Crystal record: CaBi2O6 (P42/mnm)

CaBi2O6 was built from MgBi2O6 (P42/mnm) by replacing Mg by Zn, then replacing Zn by Ca.

Structure relaxed by PBE in the program Quantum ESPRESSO. Relaxed separately: the machine-learned potential MACE-MPA-0.

Computing times, on virtual CPUs of a shared server
Method | k-points | One run
PBE (Quantum ESPRESSO) | 7×7×4 | 3.7 min on 16 CPUs
revTPSS (VASP) | 7×7×4 | not given
MACE-MPA-0 | n/a | under 1 s on 1 CPU
One run is the wall time to compute the 18-atom cell from scratch, at fixed geometry with those k-points, plus any analysis of its bands, orbitals and charges, which differs between methods.

{"space_group": "P42/mnm (No. 136)", "abc_angstrom": [5.092, 5.092, 10.282], "angles": [90, 90, 90], "sites": [["O", "8j", 0.2998, 0.2998, 0.3232], ["O", "4f", 0.3169, 0.3169, 0], ["Ca", "2a", 0, 0, 0], ["Bi", "4e", 0, 0, 0.3328]]}

Ca has 6 O at 2.28 to 2.32 Å; Bi has 6 O at 2.16 to 2.17 Å.

At 0 K, MACE-MPA-0 finds no imaginary vibration in a supercell of 72 atoms.

Property | PBE | MACE-MPA-0
Formation energy (eV/atom) | −1.243 | −1.488
Volume per atom (Å³) | 14.81 | 14.88
Bulk modulus (GPa) | n/a | 95

It has no band gap in PBE.